Relaxed structures: BaYF5

In BaYF5, one F atom in 20 (2-fold site) was replaced by H, Cl or Se. All runs used one cell of 28 atoms, in which the atoms and the lattice relaxed.

BaYF5 (C2/c), relaxed in HSE06:
{"group": "C2/c", "cell": {"a": 4.424, "b": 16.222, "c": 5.909, "beta": 92.92}, "sites": [["Ba", "4e", 0, 0.1728, 0.25], ["F", "4e", 0, 0.116, 0.75], ["F", "8f", 0.0115, 0.3166, 0.0131], ["F", "8f", 0.2232, 0.4647, 0.5941], ["Y", "4e", 0, 0.4268, 0.25]]}

BaYF5 (C2/c), relaxed in r2SCAN+D3(BJ)-ATM:
{"group": "C2/c", "cell": {"a": 4.417, "b": 16.118, "c": 5.845, "beta": 92.62}, "sites": [["Ba", "4e", 0, 0.1726, 0.25], ["F", "4e", 0, 0.1187, 0.75], ["F", "8f", 0.0113, 0.316, 0.0103], ["F", "8f", 0.228, 0.4657, 0.5933], ["Y", "4e", 0, 0.426, 0.25]]}

H substituting for F (2-fold site) in BaYF5 (C2/c), 1 in 20, relaxed in HSE06:
28
Lattice="4.1486 0 5.884 -4.7134 -0.0001 5.9088 2.2155 -8.1028 -0.0061" pbc="T T T"
F 2.145 -6.22 1.458
Ba -0.07 -2.796 1.465
F 1.103 -0.566 2.388
F -0.186 -5.127 2.871
F 2.125 -2.962 3.017
F 0.826 -7.525 3.498
Ba 2.004 -5.294 4.416
F -0.212 -1.89 4.421
Y -2.414 -1.188 4.428
Y 1.991 -1.184 4.417
F -1.245 -7.545 5.344
F 3.179 -7.525 5.335
F -2.547 -2.966 5.826
F 1.885 -2.968 5.813
F -0.235 -5.135 5.972
F 4.195 -5.129 5.96
F 2.892 -0.569 6.432
F -1.528 -0.569 6.457
Y -0.353 -6.918 7.37
Y 4.078 -6.912 7.359
F 1.863 -6.22 7.374
Ba -0.354 -2.8 7.38
F 0.834 -0.572 8.296
F -0.472 -5.138 8.77
F 1.838 -2.972 8.917
F 0.541 -7.544 9.397
Ba 1.721 -5.306 10.313
H -0.494 -1.902 10.32

H substituting for F (2-fold site) in BaYF5 (C2/c), 1 in 20, relaxed in PBEsol:
28
Lattice="4.1249 0 5.8134 -4.6726 -0.0003 5.8283 2.1991 -8.0265 -0.0035" pbc="T T T"
F 2.13 -6.132 1.443
Ba -0.068 -2.771 1.448
F 1.081 -0.557 2.359
F -0.183 -5.065 2.848
F 2.116 -2.946 2.967
F 0.838 -7.457 3.457
Ba 1.995 -5.242 4.361
F -0.205 -1.904 4.364
Y -2.393 -1.185 4.368
Y 1.982 -1.181 4.363
F -1.248 -7.478 5.274
F 3.148 -7.456 5.269
F -2.525 -2.951 5.763
F 1.88 -2.952 5.754
F -0.227 -5.074 5.881
F 4.172 -5.068 5.876
F -1.494 -0.561 6.374
F 2.895 -0.561 6.354
Y -0.342 -6.845 7.275
Y 4.056 -6.838 7.27
F 1.857 -6.134 7.281
Ba -0.343 -2.776 7.283
F 0.821 -0.565 8.189
F -0.46 -5.077 8.671
F 1.832 -2.958 8.793
F 0.565 -7.477 9.277
Ba 1.718 -5.254 10.184
H -0.479 -1.909 10.187

H substituting for F (2-fold site) in BaYF5 (C2/c), 1 in 20, relaxed in r2SCAN:
28
Lattice="4.1613 0 5.8572 -4.699 -0.0001 5.8615 2.215 -8.0746 -0.001" pbc="T T T"
F 2.148 -6.165 1.457
Ba -0.068 -2.786 1.466
F 1.094 -0.552 2.382
F -0.181 -5.105 2.867
F 2.13 -2.96 2.991
F 0.85 -7.514 3.474
Ba 2.016 -5.282 4.393
F -0.201 -1.918 4.394
Y -2.408 -1.193 4.395
Y 2.005 -1.19 4.394
F -1.249 -7.526 5.312
F 3.176 -7.513 5.314
F -2.533 -2.963 5.797
F 1.9 -2.965 5.793
F -0.221 -5.11 5.921
F 4.208 -5.106 5.923
F -1.498 -0.555 6.408
F 2.923 -0.556 6.398
Y -0.336 -6.884 7.323
Y 4.094 -6.88 7.323
F 1.879 -6.166 7.33
Ba -0.335 -2.789 7.323
F 0.835 -0.559 8.247
F -0.451 -5.111 8.724
F 1.857 -2.968 8.854
F 0.577 -7.525 9.336
Ba 1.742 -5.289 10.254
H -0.471 -1.919 10.254

H substituting for F (2-fold site) in BaYF5 (C2/c), 1 in 20, relaxed in r2SCAN+D3(BJ)-ATM:
28
Lattice="4.1545 0 5.8408 -4.686 0 5.8414 2.2102 -8.0541 -0.0001" pbc="T T T"
F 2.143 -6.141 1.454
Ba -0.067 -2.779 1.462
F 1.089 -0.549 2.376
F -0.179 -5.089 2.862
F 2.129 -2.955 2.98
F 0.853 -7.497 3.464
Ba 2.013 -5.268 4.38
F -0.199 -1.922 4.38
Y -2.403 -1.192 4.38
Y 2.004 -1.19 4.382
F -1.249 -7.509 5.295
F 3.168 -7.496 5.298
F -2.526 -2.958 5.781
F 1.9 -2.96 5.779
F -0.218 -5.094 5.899
F 4.201 -5.09 5.904
F -1.488 -0.552 6.386
F 2.924 -0.553 6.38
Y -0.332 -6.864 7.3
Y 4.088 -6.86 7.303
F 1.878 -6.141 7.307
Ba -0.332 -2.782 7.299
F 0.832 -0.556 8.222
F -0.446 -5.095 8.7
F 1.855 -2.963 8.824
F 0.585 -7.508 9.307
Ba 1.743 -5.275 10.223
H -0.465 -1.92 10.223

Cl substituting for F (2-fold site) in BaYF5 (C2/c), 1 in 20, relaxed in HSE06:
28
Lattice="4.2947 -0.0068 5.8932 -4.925 -0.0052 5.9512 2.3065 -8.0552 -0.0063" pbc="T T T"
F 2.234 -6.172 1.378
Ba -0.142 -2.778 1.536
F 1.103 -0.516 2.362
F -0.192 -5.111 2.925
F 1.989 -2.934 3.014
F 0.93 -7.465 3.49
Ba 2.086 -5.21 4.413
F -0.234 -1.834 4.419
Y 1.887 -1.13 4.423
Y -2.362 -1.157 4.459
F -1.227 -7.536 5.353
F 3.207 -7.454 5.387
F -2.438 -2.976 5.84
F 1.808 -2.912 5.849
F -0.22 -5.142 5.983
F 4.308 -5.101 6.006
F 2.901 -0.525 6.405
F -1.572 -0.542 6.517
Y -0.384 -6.869 7.4
Y 4.211 -6.849 7.395
Ba -0.346 -2.807 7.367
F 1.909 -6.187 7.505
F 0.92 -0.549 8.373
F -0.536 -5.125 8.79
F 1.994 -2.949 8.928
F 0.439 -7.522 9.471
Ba 1.752 -5.313 10.37
Cl -0.556 -2.276 10.374

Cl substituting for F (2-fold site) in BaYF5 (C2/c), 1 in 20, relaxed in PBEsol:
28
Lattice="4.2578 -0.0059 5.8324 -4.863 -0.0036 5.8755 2.2824 -7.9779 -0.0042" pbc="T T T"
F 2.212 -6.091 1.373
Ba -0.132 -2.756 1.517
F 1.079 -0.51 2.337
F -0.187 -5.05 2.905
F 1.994 -2.915 2.962
F 0.942 -7.396 3.451
Ba 2.074 -5.157 4.367
F -0.224 -1.858 4.373
Y -2.337 -1.151 4.405
Y 1.881 -1.126 4.375
F -1.226 -7.459 5.287
F 3.169 -7.386 5.332
F -2.432 -2.952 5.794
F 1.812 -2.899 5.798
F -0.214 -5.073 5.896
F 4.282 -5.042 5.925
F 2.904 -0.52 6.338
F -1.531 -0.533 6.44
Y -0.369 -6.792 7.312
Y 4.182 -6.777 7.316
Ba -0.336 -2.78 7.279
F 1.899 -6.099 7.411
F 0.903 -0.543 8.276
F -0.517 -5.059 8.702
F 1.976 -2.935 8.821
F 0.469 -7.446 9.358
Ba 1.745 -5.25 10.25
Cl -0.535 -2.271 10.252

Cl substituting for F (2-fold site) in BaYF5 (C2/c), 1 in 20, relaxed in r2SCAN:
28
Lattice="4.2992 -0.005 5.882 -4.8887 -0.0021 5.9097 2.2997 -8.0242 -0.0019" pbc="T T T"
F 2.23 -6.12 1.393
Ba -0.125 -2.768 1.529
F 1.09 -0.502 2.363
F -0.186 -5.088 2.925
F 2.016 -2.923 2.985
F 0.957 -7.45 3.47
Ba 2.097 -5.195 4.403
F -0.218 -1.872 4.407
Y -2.345 -1.158 4.434
Y 1.902 -1.133 4.41
F -1.224 -7.507 5.328
F 3.201 -7.441 5.382
F -2.446 -2.958 5.837
F 1.836 -2.907 5.841
F -0.209 -5.106 5.936
F 4.327 -5.082 5.973
F 2.938 -0.513 6.383
F -1.531 -0.525 6.476
Ba -0.328 -2.79 7.327
Y -0.359 -6.829 7.362
Y 4.227 -6.816 7.375
F 1.925 -6.125 7.455
F 0.924 -0.534 8.343
F -0.505 -5.095 8.76
F 2.009 -2.942 8.89
F 0.488 -7.494 9.418
Ba 1.773 -5.283 10.327
Cl -0.521 -2.283 10.324

Cl substituting for F (2-fold site) in BaYF5 (C2/c), 1 in 20, relaxed in r2SCAN+D3(BJ)-ATM:
28
Lattice="4.2909 -0.0044 5.8675 -4.8716 -0.0027 5.8896 2.2923 -8.0011 -0.0005" pbc="T T T"
F 2.228 -6.092 1.395
Ba -0.122 -2.761 1.523
F 1.082 -0.499 2.359
F -0.184 -5.07 2.921
F 2.018 -2.916 2.971
F 0.958 -7.432 3.46
Ba 2.094 -5.18 4.391
F -0.215 -1.88 4.397
Y -2.338 -1.157 4.42
Y 1.9 -1.132 4.398
F -1.226 -7.488 5.312
F 3.189 -7.422 5.369
F -2.444 -2.951 5.827
F 1.838 -2.901 5.829
F -0.205 -5.089 5.913
F 4.322 -5.067 5.954
F 2.939 -0.508 6.366
F -1.52 -0.521 6.456
Y -0.357 -6.807 7.34
Ba -0.325 -2.782 7.305
Y 4.216 -6.794 7.357
F 1.927 -6.097 7.432
F 0.92 -0.532 8.319
F -0.497 -5.077 8.738
F 2.007 -2.936 8.863
F 0.496 -7.475 9.387
Ba 1.773 -5.267 10.297
Cl -0.514 -2.282 10.293

Se substituting for F (2-fold site) in BaYF5 (C2/c), 1 in 20, spin-polarized, relaxed in HSE06:
28
Lattice="4.4983 -0.002 5.8156 -5.3498 0.1011 6.0124 2.5513 -7.9579 -0.1117" pbc="T T T"
F 2.478 -6.145 1.055
Ba -0.209 -2.751 1.601
F 1.142 -0.532 2.327
F -0.231 -5.175 2.839
F 1.831 -3.007 3.164
F 1.256 -7.356 3.405
Y 1.889 -1.134 4.395
F -0.289 -1.734 4.515
Y -2.477 -1.082 4.484
Ba 2.134 -5.177 4.637
F -1.222 -7.396 5.191
F 3.522 -7.386 5.432
F -0.414 -4.969 5.817
F -2.517 -2.911 5.755
F 4.519 -4.974 5.936
F 1.857 -2.842 5.887
F 3.112 -0.552 6.299
F -1.824 -0.401 6.557
Y 4.844 -6.756 7.203
Ba -0.38 -2.668 7.209
Y -0.539 -6.649 7.31
F 1.538 -5.795 7.375
F 1.076 -0.344 8.317
F -0.817 -4.919 8.687
F 2.096 -2.817 8.837
F 0.275 -7.299 9.423
Ba 1.875 -5.225 10.08
Se -0.729 -2.024 10.294

Se substituting for F (2-fold site) in BaYF5 (C2/c), 1 in 20, spin-polarized, relaxed in PBEsol:
28
Lattice="4.4375 -0.0196 5.7602 -5.2456 0.0732 5.9302 2.5014 -7.884 -0.0745" pbc="T T T"
F 2.444 -6.06 1.122
Ba -0.209 -2.747 1.6
F 1.124 -0.544 2.286
F -0.218 -5.119 2.856
F 1.858 -3.006 3.095
F 1.237 -7.314 3.397
Y 1.874 -1.145 4.335
F -0.282 -1.786 4.427
Y -2.444 -1.098 4.427
Ba 2.114 -5.137 4.586
F -1.236 -7.349 5.164
F 3.444 -7.345 5.405
F -2.483 -2.915 5.714
F -0.388 -4.935 5.769
F 1.833 -2.836 5.837
F 4.481 -4.953 5.875
F 3.114 -0.558 6.214
F -1.759 -0.415 6.472
Y 4.755 -6.717 7.163
Ba -0.371 -2.656 7.152
Y -0.509 -6.604 7.255
F 1.57 -5.763 7.31
F 1.05 -0.392 8.211
F -0.761 -4.874 8.65
F 2.035 -2.85 8.736
F 0.3 -7.256 9.337
Ba 1.831 -5.193 10.015
Se -0.699 -2.062 10.213

Se substituting for F (2-fold site) in BaYF5 (C2/c), 1 in 20, spin-polarized, relaxed in r2SCAN:
28
Lattice="4.4707 -0.0204 5.816 -5.2399 0.0595 5.9528 2.4975 -7.9397 -0.0569" pbc="T T T"
F 2.445 -6.102 1.183
Ba -0.199 -2.774 1.609
F 1.139 -0.544 2.303
F -0.202 -5.16 2.884
F 1.891 -3.016 3.103
F 1.236 -7.39 3.423
F -0.273 -1.816 4.445
Y 1.887 -1.154 4.366
Y -2.439 -1.112 4.453
Ba 2.147 -5.184 4.594
F -1.227 -7.404 5.218
F 3.445 -7.416 5.468
F -0.372 -4.981 5.826
F -2.488 -2.93 5.763
F 4.54 -5.018 5.919
F 1.854 -2.856 5.869
F 3.135 -0.554 6.263
F -1.733 -0.418 6.501
Y 4.765 -6.775 7.241
Ba -0.355 -2.682 7.205
Y -0.487 -6.659 7.314
F 1.611 -5.814 7.377
F 1.07 -0.399 8.282
F -0.746 -4.928 8.726
F 2.066 -2.874 8.814
F 0.311 -7.318 9.411
Ba 1.844 -5.24 10.123
Se -0.669 -2.09 10.283

Se substituting for F (2-fold site) in BaYF5 (C2/c), 1 in 20, spin-polarized, relaxed in r2SCAN+D3(BJ)-ATM:
28
Lattice="4.4541 -0.0242 5.8089 -5.1941 0.0473 5.9253 2.4748 -7.9234 -0.0413" pbc="T T T"
F 2.425 -6.078 1.219
Ba -0.192 -2.775 1.604
F 1.135 -0.544 2.294
F -0.195 -5.145 2.894
F 1.91 -3.011 3.074
F 1.225 -7.387 3.422
F -0.266 -1.84 4.421
Y 1.882 -1.157 4.353
Y -2.421 -1.12 4.436
Ba 2.148 -5.175 4.57
F -1.226 -7.397 5.219
F 3.415 -7.409 5.465
F -0.353 -4.979 5.819
F -2.479 -2.931 5.761
F 4.533 -5.019 5.906
F 1.848 -2.858 5.855
F 3.131 -0.553 6.249
F -1.7 -0.425 6.477
Y 4.726 -6.768 7.243
Ba -0.35 -2.685 7.195
Y -0.467 -6.653 7.304
F 1.639 -5.817 7.367
F 1.063 -0.411 8.264
F -0.721 -4.925 8.723
F 2.058 -2.886 8.795
F 0.328 -7.316 9.393
Ba 1.839 -5.236 10.118
Se -0.648 -2.106 10.263
